Relaxed structures: Ti5NbAl2C4

The amount of Pb in Ti5NbAl2C4 was varied, by putting it in place of one Al atom in cells of 36 and 24 atoms. In each cell the atoms and the lattice relaxed.

Ti5NbAl2C4 (P-3m1), relaxed in PBEsol (our DFT code):
{"group": "P-3m1", "cell": {"a": 3.071, "c": 18.537}, "sites": [["Al", "2c", 0, 0, 0.2518], ["C", "2d", "1/3", "2/3", 0.5689], ["C", "2d", "1/3", "2/3", 0.927], ["Nb", "1a", 0, 0, 0], ["Ti", "1b", 0, 0, 0.5], ["Ti", "2d", "1/3", "2/3", 0.1301], ["Ti", "2d", "1/3", "2/3", 0.374]]}

Ti5NbAl2C4 (P-3m1), relaxed in vdW-DF2 (VASP):
{"group": "P-3m1", "cell": {"a": 3.152, "c": 18.858}, "sites": [["Al", "2c", 0, 0, 0.2518], ["C", "2d", "1/3", "2/3", 0.5699], ["C", "2d", "1/3", "2/3", 0.9261], ["Nb", "1a", 0, 0, 0], ["Ti", "1b", 0, 0, 0.5], ["Ti", "2d", "1/3", "2/3", 0.1312], ["Ti", "2d", "1/3", "2/3", 0.3729]]}

Ti5NbAl2C4 (P-3m1), relaxed in r2SCAN+SOC (our DFT code):
{"group": "P-3m1", "cell": {"a": 3.088, "c": 18.678}, "sites": [["Al", "2c", 0, 0, 0.2518], ["C", "2d", "1/3", "2/3", 0.5691], ["C", "2d", "1/3", "2/3", 0.9268], ["Nb", "1a", 0, 0, 0], ["Ti", "1b", 0, 0, 0.5], ["Ti", "2d", "1/3", "2/3", 0.1304], ["Ti", "2d", "1/3", "2/3", 0.3738]]}

Ti5NbAl2C4 (P-3m1), relaxed in HSE06 (our DFT code):
{"group": "P-3m1", "cell": {"a": 3.074, "c": 18.601}, "sites": [["Al", "2c", 0, 0, 0.2517], ["C", "2d", "1/3", "2/3", 0.5691], ["C", "2d", "1/3", "2/3", 0.9268], ["Nb", "1a", 0, 0, 0], ["Ti", "1b", 0, 0, 0.5], ["Ti", "2d", "1/3", "2/3", 0.1299], ["Ti", "2d", "1/3", "2/3", 0.3741]]}

Pb substituting for Al in Ti5NbAl2C4 (P-3m1), 16.7% Pb, relaxed in r2SCAN (our DFT code):
{"group": "P31m", "cell": {"a": 5.371, "c": 18.726}, "sites": [["Al", "1a", 0, 0, 0.2517], ["Al", "2b", "1/3", "2/3", 0.2517], ["Al", "2b", "1/3", "2/3", 0.7484], ["C", "3c", 0, 0.3321, 0.9286], ["C", "3c", 0, 0.3321, 0.5674], ["C", "3c", 0, 0.6665, 0.4297], ["C", "3c", 0, 0.6666, 0.0743], ["Nb", "1a", 0, 0, 0.0013], ["Nb", "2b", "1/3", "2/3", 0.0016], ["Pb", "1a", 0, 0, 0.7481], ["Ti", "1a", 0, 0, 0.4988], ["Ti", "2b", "1/3", "2/3", 0.4984], ["Ti", "3c", 0, 0.3331, 0.3729], ["Ti", "3c", 0, 0.3332, 0.1312], ["Ti", "3c", 0, 0.6629, 0.6239], ["Ti", "3c", 0, 0.6632, 0.8721]]}

Pb substituting for Al in Ti5NbAl2C4 (P-3m1), 16.7% Pb, relaxed in PBEsol (our DFT code):
{"group": "P31m", "cell": {"a": 5.34, "c": 18.587}, "sites": [["Al", "1a", 0, 0, 0.2517], ["Al", "2b", "1/3", "2/3", 0.2517], ["Al", "2b", "1/3", "2/3", 0.7484], ["C", "3c", 0, 0.3321, 0.5671], ["C", "3c", 0, 0.3321, 0.9289], ["C", "3c", 0, 0.6665, 0.4299], ["C", "3c", 0, 0.6666, 0.0741], ["Nb", "1a", 0, 0, 0.0013], ["Nb", "2b", "1/3", "2/3", 0.0015], ["Pb", "1a", 0, 0, 0.748], ["Ti", "1a", 0, 0, 0.4987], ["Ti", "2b", "1/3", "2/3", 0.4984], ["Ti", "3c", 0, 0.3331, 0.3731], ["Ti", "3c", 0, 0.3332, 0.131], ["Ti", "3c", 0, 0.6633, 0.6237], ["Ti", "3c", 0, 0.6636, 0.8722]]}

Pb substituting for Al in Ti5NbAl2C4 (P-3m1), 16.7% Pb, relaxed in vdW-DF2 (VASP):
{"group": "P31m", "cell": {"a": 5.486, "c": 18.959}, "sites": [["Al", "1a", 0, 0, 0.2517], ["Al", "2b", "1/3", "2/3", 0.2517], ["Al", "2b", "1/3", "2/3", 0.7484], ["C", "3c", 0, 0.3317, 0.9288], ["C", "3c", 0, 0.3318, 0.5673], ["C", "3c", 0, 0.6664, 0.4284], ["C", "3c", 0, 0.6665, 0.0755], ["Nb", "1a", 0, 0, 0.0019], ["Nb", "2b", "1/3", "2/3", 0.0024], ["Pb", "1a", 0, 0, 0.7481], ["Ti", "1a", 0, 0, 0.4981], ["Ti", "2b", "1/3", "2/3", 0.4975], ["Ti", "3c", 0, 0.333, 0.3717], ["Ti", "3c", 0, 0.3331, 0.1323], ["Ti", "3c", 0, 0.6613, 0.6234], ["Ti", "3c", 0, 0.6618, 0.8726]]}

Pb substituting for Al in Ti5NbAl2C4 (P-3m1), 16.7% Pb, relaxed in r2SCAN+SOC (our DFT code):
{"group": "P31m", "cell": {"a": 5.371, "c": 18.715}, "sites": [["Al", "1a", 0, 0, 0.2516], ["Al", "2b", "1/3", "2/3", 0.2517], ["Al", "2b", "1/3", "2/3", 0.7484], ["C", "3c", 0, 0.3322, 0.9284], ["C", "3c", 0, 0.3322, 0.5676], ["C", "3c", 0, 0.6665, 0.4298], ["C", "3c", 0, 0.6666, 0.0742], ["Nb", "1a", 0, 0, 0.0011], ["Nb", "2b", "1/3", "2/3", 0.0014], ["Pb", "1a", 0, 0, 0.7481], ["Ti", "1a", 0, 0, 0.4989], ["Ti", "2b", "1/3", "2/3", 0.4985], ["Ti", "3c", 0, 0.3331, 0.3729], ["Ti", "3c", 0, 0.3332, 0.1311], ["Ti", "3c", 0, 0.663, 0.6241], ["Ti", "3c", 0, 0.6633, 0.8719]]}

Pb substituting for Al in Ti5NbAl2C4 (P-3m1), 16.7% Pb, relaxed in HSE06 (our DFT code):
{"group": "P31m", "cell": {"a": 5.345, "c": 18.644}, "sites": [["Al", "1a", 0, 0, 0.2516], ["Al", "2b", "1/3", "2/3", 0.2516], ["Al", "2b", "1/3", "2/3", 0.7484], ["C", "3c", 0, 0.3321, 0.9285], ["C", "3c", 0, 0.3322, 0.5674], ["C", "3c", 0, 0.6665, 0.4298], ["C", "3c", 0, 0.6666, 0.0744], ["Nb", "1a", 0, 0, 0.0012], ["Nb", "2b", "1/3", "2/3", 0.0015], ["Pb", "1a", 0, 0, 0.7482], ["Ti", "1a", 0, 0, 0.4988], ["Ti", "2b", "1/3", "2/3", 0.4984], ["Ti", "3c", 0, 0.3331, 0.3731], ["Ti", "3c", 0, 0.3332, 0.1308], ["Ti", "3c", 0, 0.663, 0.6237], ["Ti", "3c", 0, 0.6633, 0.8724]]}

Pb substituting for Al in Ti5NbAl2C4 (P-3m1), 25% Pb, relaxed in r2SCAN (our DFT code):
24
Lattice="1.557 -2.6968 0 1.557 2.6968 0 0 0 37.4657" pbc="T T T"
C 1.557 -0.899 1.322
Ti 1.557 0.899 2.382
Al 0 0 4.639
Ti 1.557 0.899 6.905
C 1.557 -0.899 7.964
Ti 0 0 9.247
C 1.557 0.899 10.536
Ti 1.557 -0.899 11.579
Pb 0 0 14.011
Ti 1.557 -0.899 16.439
C 1.557 0.899 17.484
Nb 0 0 18.843
C 1.557 -0.899 20.205
Ti 1.557 0.899 21.265
Al 0 0 23.524
Ti 1.557 0.899 25.793
C 1.557 -0.899 26.852
Ti 0 0 28.14
C 1.557 0.899 29.428
Ti 1.557 -0.899 30.487
Al 0 0 32.756
Ti 1.557 -0.899 35.016
C 1.557 0.899 36.075
Nb 0 0 37.432

Pb substituting for Al in Ti5NbAl2C4 (P-3m1), 25% Pb, relaxed in PBEsol (our DFT code):
24
Lattice="1.5475 -2.6803 0 1.5475 2.6803 0 0 0 37.1788" pbc="T T T"
C 1.547 -0.893 1.31
Ti 1.547 0.893 2.361
Al 0 0 4.604
Ti 1.547 0.893 6.857
C 1.547 -0.893 7.907
Ti 0 0 9.177
C 1.547 0.893 10.447
Ti 1.547 -0.893 11.49
Pb 0 0 13.902
Ti 1.547 -0.893 16.311
C 1.547 0.893 17.355
Nb 0 0 18.698
C 1.547 -0.893 20.047
Ti 1.547 0.893 21.1
Al 0 0 23.344
Ti 1.547 0.893 25.6
C 1.547 -0.893 26.651
Ti 0 0 27.924
C 1.547 0.893 29.198
Ti 1.547 -0.893 30.248
Al 0 0 32.504
Ti 1.547 -0.893 34.752
C 1.547 0.893 35.802
Nb 0 0 37.146

Pb substituting for Al in Ti5NbAl2C4 (P-3m1), 25% Pb, relaxed in vdW-DF2 (VASP):
24
Lattice="1.5911 -2.7558 0 1.5911 2.7558 0 0 0 37.9744" pbc="T T T"
C 1.591 -0.919 1.325
Ti 1.591 0.919 2.395
Al 0 0 4.655
Ti 1.591 0.919 6.928
C 1.591 -0.919 7.994
Ti 0 0 9.303
C 1.591 0.919 10.625
Ti 1.591 -0.919 11.667
Pb 0 0 14.2
Ti 1.591 -0.919 16.73
C 1.591 0.919 17.776
Nb 0 0 19.166
C 1.591 -0.919 20.555
Ti 1.591 0.919 21.624
Al 0 0 23.889
Ti 1.591 0.919 26.162
C 1.591 -0.919 27.231
Ti 0 0 28.545
C 1.591 0.919 29.861
Ti 1.591 -0.919 30.928
Al 0 0 33.203
Ti 1.591 -0.919 35.466
C 1.591 0.919 36.536
Nb 0 0 37.918

Pb substituting for Al in Ti5NbAl2C4 (P-3m1), 25% Pb, relaxed in r2SCAN+SOC (our DFT code):
24
Lattice="1.557 -2.6967 0 1.557 2.6967 0 0 0 37.4388" pbc="T T T"
C 1.557 -0.899 1.326
Ti 1.557 0.899 2.385
Al 0 0 4.642
Ti 1.557 0.899 6.908
C 1.557 -0.899 7.967
Ti 0 0 9.25
C 1.557 0.899 10.539
Ti 1.557 -0.899 11.581
Pb 0 0 14
Ti 1.557 -0.899 16.417
C 1.557 0.899 17.46
Nb 0 0 18.819
C 1.557 -0.899 20.182
Ti 1.557 0.899 21.241
Al 0 0 23.5
Ti 1.557 0.899 25.769
C 1.557 -0.899 26.829
Ti 0 0 28.117
C 1.557 0.899 29.405
Ti 1.557 -0.899 30.464
Al 0 0 32.733
Ti 1.557 -0.899 34.992
C 1.557 0.899 36.051
Nb 0 0 37.408

Pb substituting for Al in Ti5NbAl2C4 (P-3m1), 25% Pb, relaxed in HSE06 (our DFT code):
24
Lattice="1.5496 -2.6839 0 1.5496 2.6839 0 0 0 37.2922" pbc="T T T"
C 1.55 -0.895 1.321
Ti 1.55 0.895 2.366
Al 0 0 4.622
Ti 1.55 0.895 6.887
C 1.55 -0.895 7.934
Ti 0 0 9.213
C 1.55 0.895 10.491
Ti 1.55 -0.895 11.529
Pb 0 0 13.944
Ti 1.55 -0.895 16.361
C 1.55 0.895 17.392
Nb 0 0 18.743
C 1.55 -0.895 20.105
Ti 1.55 0.895 21.146
Al 0 0 23.407
Ti 1.55 0.895 25.679
C 1.55 -0.895 26.727
Ti 0 0 28.009
C 1.55 0.895 29.29
Ti 1.55 -0.895 30.339
Al 0 0 32.608
Ti 1.55 -0.895 34.867
C 1.55 0.895 35.912
Nb 0 0 37.262
